Crystal record: Y2ScAlN4 (I-4m2)

The starting structure is that of ScN (Fm-3m), with 1/2 of the Sc replaced by Y and 1/4 of the Sc replaced by Al in one ordered arrangement.

Method
The geometry is from r2SCAN (VASP, 520 eV cutoff) under symmetry constraints. Single-point runs followed with the hybrid HSE06 (VASP). Values from PBEsol (VASP) follow a separate relaxation.

Computing times, on virtual CPUs of a shared AMD EPYC server
Method | k-points | One run
r2SCAN (VASP) | 11×11×11 | 4.6 min on 8 CPUs
PBEsol (VASP) | 11×11×11 | 3.8 min on 2 CPUs
TPSS (VASP) | 11×11×11 | 10 min on 4 CPUs
HLE17 (VASP) | 11×11×11 | 16 min on 2 CPUs
HSE06 (VASP) | 6×6×6 | 1.7 h on 16 CPUs
One run is the wall time to compute the 8-atom cell from scratch, at fixed geometry with those k-points, plus any analysis of its bands, orbitals and charges, which differs between methods.

A machine-learned potential finds that this structure, once disturbed, distorts and gains at least 44 meV per atom. Optical values are for the mean permittivity over polarisations, from direct transitions, broadened by 0.1 eV or more, and lack excitons, local fields and phonons. They have a k-mesh of their own (16×16×16), which can leave them a few per cent off. For HSE06 they come from the transitions of r2SCAN, all moved by the difference between the direct gaps, which can jump by a few tenths of an eV where that gap changes its k-point or its bands. The onset of absorption is not the band gap. In tests on known crystals, it was typically 23% too low in PBEsol and 8% too low in r2SCAN, but 9% too high with the hybrid HSE06. In tests on transparent crystals, the index at 589 nm was typically 11% too high in PBEsol and 6% too high in r2SCAN, and 3 or 4% off with the hybrid HSE06.

Structure
The crystal is tetragonal (I-4m2). Its primitive cell in POSCAR format:
Y2ScAlN4
1.0
-2.355 2.355 4.507
2.355 -2.355 4.507
2.355 2.355 -4.507
N Al Sc Y
4 1 1 2
Direct
0.2592 0.2592 0
0.9774 0.4774 0.5
0.7408 0.7408 0
0.5226 0.0226 0.5
0.75 0.25 0.5
0.5 0.5 0
0 0 0
0.25 0.75 0.5

Y has 6 N at 2.34 to 2.46 Å; Sc has 6 N at 2.17 to 2.36 Å; Al has 6 N at 2.05 to 2.36 Å.

Stability
At 0 K, the machine-learned potential PET-MAD-S 1.6 finds it unstable, with imaginary vibration at the zone centre (down to 292i cm⁻¹).

Properties
Property | r2SCAN | HSE06 | PBEsol
Band gap (eV) | 0.89 | 1.47 | 0.38
Formation energy (eV/atom) | −1.703 | n/a | −1.597
Volume per atom (Å³) | 12.50 | n/a | 12.27
Onset of strong absorption (10 per μm), in eV | 1.92 | 2.32 | 1.39
Reflectance at 589 nm (%) | 27.0 | 27.1 | 29.1
Refractive index at 589 nm | 3.06 | 3.16 | 3.14

In r2SCAN the gap is direct; the valence edge is mainly N p; the conduction edge is mainly Y d and Sc d. RPA@r2SCAN in the program VASP has no result, as it didn't converge within the allowed steps.